Computed properties of Sc2BiSe (R-3m)

The starting structure is a calculated one from the Alexandria database (agm003615844).

r2SCAN: meta-GGA DFT (our DFT code), gave the structure
HSE06: hybrid DFT (our DFT code), at the r2SCAN geometry
PBEsol: plane-wave DFT (our DFT code), relaxed for itself
PET-MAD-S 1.6: machine-learned potential, relaxed for itself

Computing times, on virtual CPUs of a shared AMD EPYC server
Method | k-points | One run
r2SCAN (our DFT code) | 11×11×11 | 44 s on 1 CPU
r2SCAN (VASP) | 11×11×11 | not given
PBEsol (our DFT code) | 11×11×11 | 34 s on 1 CPU
r2SCAN+D3(BJ) (our DFT code) | 11×11×11 | 36 s on 1 CPU
HSE06 (our DFT code) | 10×10×10 | 46 s on 8 CPUs
PET-MAD-S 1.6 | n/a | under 1 s on 1 CPU
One run is the wall time to compute the 4-atom cell from scratch, at fixed geometry with those k-points, plus any analysis of its bands, orbitals and charges, which differs between methods.

The Fermi velocity is from interpolated bands, which at times puts it 10 to 20% too low. HSE06 tends to make a metal's bands too wide and its moments too large, so a GGA is often nearer to measurement. The density of states is a broadened average over interpolated bands, and can be 20% or more from the value at the Fermi level itself.

Property | Method and value
Formation energy (eV/atom) | r2SCAN gives −1.308, PBEsol gives −1.187, PET-MAD-S 1.6 gives −1.308
Volume per atom (Å³) | r2SCAN gives 23.55, PBEsol gives 22.68, PET-MAD-S 1.6 gives 23.47
Bulk modulus (GPa) | PBEsol gives 76, PET-MAD-S 1.6 gives 63
Density of states at E_F (states/eV per atom) | r2SCAN gives 0.51, HSE06 gives 0.41, PBEsol gives 0.52
Shear modulus (GPa) | PBEsol gives 42, PET-MAD-S 1.6 gives 38
Debye temperature from elasticity (K) | PBEsol gives 289, PET-MAD-S 1.6 gives 277
Highest phonon at Γ (cm⁻¹) | PBEsol gives 238, PET-MAD-S 1.6 gives 213
Mean Fermi velocity (10⁵ m/s) | r2SCAN gives 4.4, HSE06 gives 5.5, PBEsol gives 4.4

It has no band gap in r2SCAN, and the states at the Fermi level are mainly Sc d. It has none in HSE06 either.

At 0 K, PBEsol finds no imaginary vibration at the zone centre.

{"space_group": "R-3m (No. 166, hexagonal axes)", "abc_angstrom": [4.027, 4.027, 20.119], "angles": [90, 90, 120], "sites": [["Sc", "6c", 0, 0, 0.242], ["Se", "3b", 0, 0, 0.5], ["Bi", "3a", 0, 0, 0]]}